PbZn4Se5 (I4/mmm)

This crystal was modelled from PbSn4Se5 (I4/mmm; itself made from PbSn4Te5 by substitution) by replacing Sn by Zn.

Method
The geometry is from PBEsol (VASP, 500 eV cutoff) under symmetry constraints. Values from the machine-learned potential PET-OMat-S follow a separate relaxation.

Computing times, on virtual CPUs of a shared server
Method | k-points | One run
PBEsol (VASP) | 7×7×7 | 5 min on 1 CPU
PET-OMat-S | n/a | under 1 s on 1 CPU
One run is the wall time to compute the 10-atom cell from scratch, at fixed geometry with those k-points, plus any analysis of its bands, orbitals and charges, which differs between methods.

A machine-learned potential finds that this structure, once disturbed, distorts and gains at least 182 meV per atom. The density of states is a broadened average over interpolated bands, and can be 20% or more from the value at the Fermi level itself.

Structure
Tetragonal, I4/mmm (No. 139), with a = 3.915 Å, c = 26.917 Å
Se 4e (0, 0, 0.1082), 2b (0, 0, 1/2), 4e (0, 0, 0.2975)
Zn 4e (0, 0, 0.3925), 4e (0, 0, 0.2030)
Pb 2a (0, 0, 0)

Stability
At 0 K, PET-OMat-S finds it unstable, with imaginary vibration at the zone centre (down to 107i cm⁻¹).

Properties
Method | Formation energy (eV/atom) | Volume per atom (Å³) | Density of states at E_F (states/eV per atom)
PBEsol | −0.347 | 20.63 | 0.20
PET-OMat-S | −0.351 | 21.97 | n/a

It has no band gap in PBEsol.